Relaxed structures: Ga2PAs

Biaxial strain was applied to Ga2PAs in the (0001) plane. Positive strain is tensile. Indices refer to the conventional cell of the ordered crystal (R3m). On the cubic axes of the simpler crystal in which P and As aren't told apart, (0001) is of the type {111}. The atoms and the rest of the lattice relaxed, so that the only stress is the imposed one.

Ga2PAs (R3m), +0.75% biaxial strain in the (0001) plane, relaxed in PBE (VASP):
{"group": "R3m", "cell": {"a": 4.008, "c": 19.43}, "sites": [["As", "3a", 0, 0, 0.8749], ["Ga", "3a", 0, 0, 0.0028], ["Ga", "3a", 0, 0, 0.4976], ["P", "3a", 0, 0, 0.3748]]}

Ga2PAs (R3m), +1.5% biaxial strain in the (0001) plane, relaxed in PBE (VASP):
{"group": "R3m", "cell": {"a": 4.037, "c": 19.373}, "sites": [["As", "3a", 0, 0, 0.8746], ["Ga", "3a", 0, 0, 0.0029], ["Ga", "3a", 0, 0, 0.4978], ["P", "3a", 0, 0, 0.3746]]}

Ga2PAs (R3m), +2.25% biaxial strain in the (0001) plane, relaxed in PBE (VASP):
{"group": "R3m", "cell": {"a": 4.067, "c": 19.317}, "sites": [["As", "3a", 0, 0, 0.1256], ["Ga", "3a", 0, 0, 0.5019], ["Ga", "3a", 0, 0, 0.9969], ["P", "3a", 0, 0, 0.6256]]}

Ga2PAs (R3m), +2.25% biaxial strain in the (0001) plane, other dimensions held, relaxed in PBE (VASP):
{"group": "R3m", "cell": {"a": 4.067, "c": 19.483}, "sites": [["As", "3a", 0, 0, 0.1255], ["Ga", "3a", 0, 0, 0.5021], ["Ga", "3a", 0, 0, 0.9971], ["P", "3a", 0, 0, 0.6253]]}
